Relaxed structures: VCuAl

Superlattices of VCuAl and VCuIn were built with (001) interfaces. Each has n planes of Al and then n of In, and n was varied. Each stands free: its atoms and lattice relaxed, so the two kinds of layer share one in-plane lattice. The two pure crystals are given unstrained, in the same structure.

V2Cu2AlIn (P4mm), 1 + 1 superlattice, relaxed in PBEsol (GPAW):
{"group": "P4mm", "cell": {"a": 3.115, "c": 8.728}, "sites": [["Al", "1a", 0, 0, 0.2601], ["Cu", "1a", 0, 0, 0.5603], ["Cu", "1b", 0.5, 0.5, 0.4084], ["In", "1b", 0.5, 0.5, 0.7416], ["V", "1a", 0, 0, 0.9532], ["V", "1b", 0.5, 0.5, 0.0765]]}

V2Cu2AlIn (P4/nmm), 2 + 2 superlattice, relaxed in PBEsol (GPAW):
{"group": "P4/nmm", "origin": 2, "cell": {"a": 3.115, "c": 17.469}, "sites": [["Al", "2c", 0.25, 0.25, 0.1235], ["Cu", "2c", 0.25, 0.25, 0.2734], ["Cu", "2c", 0.25, 0.25, 0.8024], ["In", "2c", 0.25, 0.25, 0.6361], ["V", "2c", 0.25, 0.25, 0.4699], ["V", "2c", 0.25, 0.25, 0.9687]]}

VCuIn (P4/nmm), relaxed in PBEsol (GPAW):
{"group": "P4/nmm", "origin": 2, "cell": {"a": 3.166, "c": 9.002}, "sites": [["Cu", "2c", 0.25, 0.25, 0.5698], ["In", "2c", 0.25, 0.25, 0.2589], ["V", "2c", 0.25, 0.25, 0.9417]]}
